Trigonal SnMoTeO8 from first principles

This crystal was built from ZrMo2O8 (P-3m1) by replacing 50% of the Mo by Te in an ordered pattern, then replacing Zr by Sn.

Method
PBE+D3(BJ): plane-wave DFT (VASP), gave the structure
HSE06@PBE: hybrid DFT (GPAW), at the PBE+D3(BJ) geometry
r2SCAN: meta-GGA DFT (VASP), at the PBE+D3(BJ) geometry

A machine-learned potential finds that this structure, once disturbed, distorts and gains at least 29 meV per atom. Spin-orbit coupling is left out of the properties listed below, though the crystal holds Te.

Structure
The crystal is trigonal (P3m1). Its primitive cell in extended XYZ format, in Å:
11
Lattice="5.7951 0 0 -2.8976 5.0187 0 0 0 6.197" pbc="T T T"
O 2.898 1.673 2.66
O 0 3.346 3.631
O 4.358 0.83 4.97
O -1.499 4.211 1.211
O 0 1.614 1.211
O 2.898 3.359 4.97
O 1.437 0.83 4.97
O 1.499 4.211 1.211
Sn 0 0 6.143
Te 0 3.346 1.831
Mo 2.898 1.673 4.372

Stability
At 0 K, PBE+D3(BJ) finds it unstable, with imaginary vibration at the zone centre (down to 93i cm⁻¹).

Properties
Band gap (eV): PBE+D3(BJ) gives 1.54, HSE06@PBE gives 3.21, r2SCAN gives 2.10
Formation energy (eV/atom): PBE+D3(BJ) gives −1.368
Volume per atom (Å³): PBE+D3(BJ) gives 16.38
Harmonic-mean electron mass (m_e): PBE+D3(BJ) gives 0.501, r2SCAN gives 0.515

In PBE+D3(BJ) the gap is direct; the valence edge is mainly O p. In GPAW, PBE+D3(BJ) gives a band gap of 1.69 eV. The machine-learned potential CHGNet 0.3.0+D3(BJ) has no result, as it relaxes the parent to another structure.

Computing times, on virtual CPUs of a shared server
Method | k-points | One run
PBE+D3(BJ) (VASP) | 5×5×4 | not given
r2SCAN (VASP) | 5×5×4 | not given
HSE06@PBE (GPAW) | 3×3×2 | 88 s on 4 CPUs
One run is the wall time to compute the 11-atom cell from scratch, at fixed geometry with those k-points, plus any analysis of its bands, orbitals and charges, which differs between methods.